Relaxed structures: In4P2AsSb

In In4P2AsSb, every In atom was replaced by Al or Ga. Each began in the structure of In4P2AsSb, and the atoms and the lattice relaxed within its symmetry.

Ga4P2AsSb (R3m), held on the lattice of In4P2AsSb, relaxed in r2SCAN:
{"group": "R3m", "cell": {"a": 4.324, "c": 42.524}, "sites": [["As", "3a", 0, 0, 0.4999], ["Ga", "3a", 0, 0, 0.1873], ["Ga", "3a", 0, 0, 0.4378], ["Ga", "3a", 0, 0, 0.693], ["Ga", "3a", 0, 0, 0.9324], ["P", "3a", 0, 0, 0.2467], ["P", "3a", 0, 0, 0.7519], ["Sb", "3a", 0, 0, 0.001]]}
